Computed properties of NbMoRuCo (Pmmm)

The starting structure is that of NbRu3 (Pm-3m), with 1/3 of the Ru replaced by Mo and 1/3 of the Ru replaced by Co in one ordered arrangement.

Structure relaxed by PBE in the program GPAW. Also run on that structure: r2SCAN (VASP). Relaxed separately: the machine-learned potential MACE-MPA-0.

Computing times, on virtual CPUs of a shared server
Method | k-points | One run
PBE (GPAW) | 9×9×10 | 2.7 min on 2 CPUs
r2SCAN (VASP) | 9×9×10 | not given
MACE-MPA-0 | n/a | under 1 s on 1 CPU
One run is the wall time to compute the 4-atom cell from scratch, at fixed geometry with those k-points, plus any analysis of its bands, orbitals and charges, which differs between methods.

A machine-learned potential finds that this structure, once disturbed, distorts and gains at least 10 meV per atom. The density of states is a broadened average over interpolated bands, and can be 20% or more from the value at the Fermi level itself. The properties listed below are for a state with no moment on Co. The Fermi velocity is from interpolated bands, which at times puts it 10 to 20% too low.

The crystal is orthorhombic (Pmmm). Its primitive cell in POSCAR format:
NbMoRuCo
1.0
0 -3.9217 0
0 0 3.9585
-3.7171 0 0
Co Nb Mo Ru
1 1 1 1
Direct
0.5 0 0.5
0 0 0
0.5 0.5 0
0 0.5 0.5

Property | PBE | MACE-MPA-0 | r2SCAN
Formation energy (eV/atom) | −0.030 | −0.010 | n/a
Volume per atom (Å³) | 14.43 | 14.57 | n/a
Bulk modulus (GPa) | n/a | 225 | n/a
Density of states at E_F (states/eV per atom) | 1.10 | n/a | 1.01
Mean Fermi velocity (10⁵ m/s) | 4.3 | n/a | 4.6

It has no band gap in PBE.

At 0 K, MACE-MPA-0 finds it unstable, with imaginary vibration in a supercell of 32 atoms (down to 31i cm⁻¹).